Relaxed structures: ZnS

Hydrostatic pressure was applied to ZnS. The atoms and the lattice relaxed at each pressure.

ZnS (P63mc), at 2.5 GPa, relaxed in optPBE-vdW (VASP):
{"group": "P6_3mc", "cell": {"a": 3.818, "c": 12.518}, "sites": [["S", "2a", 0, 0, 0.1871], ["S", "2b", "1/3", "2/3", 0.4375], ["Zn", "2a", 0, 0, 0.0003], ["Zn", "2b", "1/3", "2/3", 0.2501]]}

ZnS (P63mc), at 5 GPa, relaxed in optPBE-vdW (VASP):
{"group": "P6_3mc", "cell": {"a": 3.78, "c": 12.398}, "sites": [["S", "2a", 0, 0, 0.1871], ["S", "2b", "1/3", "2/3", 0.4374], ["Zn", "2a", 0, 0, 0.0003], ["Zn", "2b", "1/3", "2/3", 0.2502]]}

ZnS (P63mc), at 7.5 GPa, relaxed in optPBE-vdW (VASP):
{"group": "P6_3mc", "cell": {"a": 3.746, "c": 12.291}, "sites": [["S", "2a", 0, 0, 0.187], ["S", "2b", "1/3", "2/3", 0.4374], ["Zn", "2a", 0, 0, 0.0004], ["Zn", "2b", "1/3", "2/3", 0.2502]]}
